Relaxed structures: Sn2PbSi

The amount of In in Sn2PbSi was varied, by putting it in place of one Pb atom in cells of 32 and 16 atoms. In each cell the atoms and the lattice relaxed.

In substituting for Pb in Sn2PbSi (Pmm2), 12.5% In, relaxed in PBEsol (GPAW):
{"group": "Fmm2", "cell": {"a": 17.736, "b": 17.905, "c": 12.767}, "sites": [["In", "4a", 0, 0, 0.4821], ["Pb", "4a", 0, 0, 0.9887], ["Pb", "8b", 0.25, 0.25, 0.4878], ["Pb", "8c", 0, 0.2491, 0.489], ["Pb", "8d", 0.2472, 0, 0.4933], ["Si", "8c", 0, 0.1232, 0.3741], ["Si", "8c", 0, 0.1255, 0.8722], ["Si", "16e", 0.2496, 0.1238, 0.3725], ["Sn", "8d", 0.1173, 0, 0.6259], ["Sn", "8d", 0.1251, 0, 0.1292], ["Sn", "16e", 0.1242, 0.1256, 0.2603], ["Sn", "16e", 0.1254, 0.1234, 0.7599], ["Sn", "16e", 0.1254, 0.2492, 0.6289]]}

In substituting for Pb in Sn2PbSi (Pmm2), 25% In, relaxed in PBEsol (GPAW):
16
Lattice="0 -8.6064 0 4.4896 4.3032 -6.5011 4.4896 -4.3032 6.5011" pbc="T T T"
Pb 2.245 -2.152 -3.247
Pb 6.734 -6.455 -3.074
Pb 6.734 -2.152 -3.071
In 2.245 -6.455 -2.863
Si 4.498 -6.455 -1.584
Si 4.435 -2.152 -1.648
Sn 4.527 -4.285 -0.122
Sn 4.527 -0.018 -0.122
Sn 2.245 -8.607 1.514
Sn 2.245 -4.302 1.514
Sn 6.734 -8.838 1.589
Sn 6.734 -4.071 1.589
Si 4.481 -10.758 4.917
Si 4.544 -6.455 4.853
Sn 4.452 -8.589 6.379
Sn 4.452 -4.321 6.379
